Relaxed structures: LuTiN2

Films of LuTiN2 with (110) faces were cut to different thicknesses. Each has the bulk's composition, and bare surfaces. Indices refer to the conventional cell of the ordered crystal (P4/mmm). On the cubic axes of the simpler crystal in which Ti and Lu aren't told apart, (110) is of the type {100}. The in-plane lattice was held at the bulk's, and all atoms relaxed.

The (110) surface of LuTiN2 (P4/mmm), 4.5 Å film, relaxed in PBEsol (VASP):
8
Lattice="4.446 0 0 0 4.4733 0 0 0 15.2366" pbc="T T F"
Lu 2.223 0 6.407
N 0 0 6.573
N 2.223 2.237 6.564
Ti 0 2.237 6.713
Ti 0 0 8.524
N 2.223 0 8.672
N 0 2.237 8.663
Lu 2.223 2.237 8.829

The (110) surface of LuTiN2 (P4/mmm), 6.7 Å film, relaxed in PBEsol (VASP):
12
Lattice="4.446 0 0 0 4.4733 0 0 0 17.4732" pbc="T T F"
Lu 2.223 0 6.443
N 2.223 2.237 6.483
N 0 0 6.62
Ti 0 2.237 6.756
Ti 0 0 8.737
N 2.223 0 8.737
N 0 2.237 8.737
Lu 2.223 2.237 8.737
Ti 0 2.237 10.717
N 0 0 10.853
Lu 2.223 0 11.031
N 2.223 2.237 10.99

The (110) surface of LuTiN2 (P4/mmm), 8.9 Å film, relaxed in PBEsol (VASP):
16
Lattice="4.446 0 0 0 4.4733 0 0 0 19.7098" pbc="T T F"
Lu 2.223 0 6.447
N 2.223 2.237 6.509
N 0 0 6.64
Ti 0 2.237 6.776
N 2.223 0 8.674
N 0 2.237 8.722
Ti 0 0 8.773
Lu 2.223 2.237 8.77
Lu 2.223 0 10.94
Ti 0 2.237 10.937
N 0 0 10.988
N 2.223 2.237 11.036
Ti 0 0 12.933
N 0 2.237 13.069
N 2.223 0 13.201
Lu 2.223 2.237 13.263
